Computed properties of Mg2SnSiN4 (C2)

The starting structure is that of MgSiN2 (I-42d), with 1/2 of the Si replaced by Sn in one ordered arrangement.

How was it computed?
The geometry is from PBEsol (GPAW, 850 eV cutoff) under symmetry constraints. Single-point runs followed with the hybrid PBE0 (VASP). Values from the machine-learned potential PET-MAD-S 1.6 follow a separate relaxation.

Computing times, on virtual CPUs of a shared server
Method | k-points | One run
PBEsol (GPAW) | 6×6×3 | 4.6 min on 8 CPUs
mBJ (VASP) | 6×6×3 | not given
PBE0 (VASP) | 3×3×2 | not given
PET-MAD-S 1.6 | n/a | under 1 s on 1 CPU
One run is the wall time to compute the 16-atom cell from scratch, at fixed geometry with those k-points, plus any analysis of its bands, orbitals and charges, which differs between methods.

Where are the atoms?
data_Mg2SnSiN4
_symmetry_space_group_name_H-M 'C2'
_symmetry_Int_Tables_number 5
_cell_length_a 10.048
_cell_length_b 4.717
_cell_length_c 9.323
_cell_angle_alpha 90
_cell_angle_beta 117.89
_cell_angle_gamma 90
loop_
_atom_site_label
_atom_site_fract_x
_atom_site_fract_y
_atom_site_fract_z
N1 0.0204 0.1552 0.2469
N2 0.2654 0.0986 0.6575
N3 0 0.5665 0
N4 0.2359 0.1565 0.1242
N5 0 0.6197 0.5
Mg1 0.3839 0.3751 0.0646
Mg2 0.3661 0.3735 0.5596
Si1 0.1226 0.3721 0.1779
Sn1 0.1279 0.376 0.6991

What does the calculation predict?
Band gap (eV): PBEsol gives 2.19, PBE0 gives 4.21
Formation energy (eV/atom): PBEsol gives −0.806, PET-MAD-S 1.6 gives −0.907
Volume per atom (Å³): PBEsol gives 12.20, PET-MAD-S 1.6 gives 12.20
Bulk modulus (GPa): PET-MAD-S 1.6 gives 149
Harmonic-mean electron mass (m_e): PBEsol gives 0.253

In PBEsol the gap is indirect; the valence edge is mainly N p.

What is known of its stability?
At 0 K, PET-MAD-S 1.6 finds no imaginary vibration in a supercell of 64 atoms.